Relaxed structures: MgCN2

In MgCN2, every Mg atom was replaced by Zn or Ba. Each began in the structure of MgCN2, and the atoms and the lattice relaxed within its symmetry.

MgCN2 (R-3m), relaxed in SCAN+rVV10 (VASP):
{"group": "R-3m", "cell": {"a": 3.232, "c": 14.105}, "sites": [["C", "3b", 0, 0, 0.5], ["Mg", "3a", 0, 0, 0], ["N", "6c", 0, 0, 0.4133]]}

ZnCN2 (R-3m), relaxed in LDA (GPAW):
{"group": "R-3m", "cell": {"a": 3.159, "c": 13.885}, "sites": [["C", "3b", 0, 0, 0.5], ["N", "6c", 0, 0, 0.4117], ["Zn", "3a", 0, 0, 0]]}

ZnCN2 (R-3m), relaxed in SCAN+rVV10 (VASP):
{"group": "R-3m", "cell": {"a": 3.214, "c": 13.992}, "sites": [["C", "3b", 0, 0, 0.5], ["N", "6c", 0, 0, 0.4125], ["Zn", "3a", 0, 0, 0]]}

BaCN2 (R-3m), relaxed in r2SCAN (VASP):
{"group": "R-3m", "cell": {"a": 4.299, "c": 15.322}, "sites": [["Ba", "3a", 0, 0, 0], ["C", "3b", 0, 0, 0.5], ["N", "6c", 0, 0, 0.4194]]}

BaCN2 (R-3m), relaxed in PBEsol (VASP):
{"group": "R-3m", "cell": {"a": 4.253, "c": 15.236}, "sites": [["Ba", "3a", 0, 0, 0], ["C", "3b", 0, 0, 0.5], ["N", "6c", 0, 0, 0.4186]]}

BaCN2 (R-3m), relaxed in LDA (GPAW):
{"group": "R-3m", "cell": {"a": 4.206, "c": 15.185}, "sites": [["Ba", "3a", 0, 0, 0], ["C", "3b", 0, 0, 0.5], ["N", "6c", 0, 0, 0.4189]]}

BaCN2 (R-3m), relaxed in SCAN+rVV10 (VASP):
{"group": "R-3m", "cell": {"a": 4.268, "c": 15.316}, "sites": [["Ba", "3a", 0, 0, 0], ["C", "3b", 0, 0, 0.5], ["N", "6c", 0, 0, 0.4196]]}
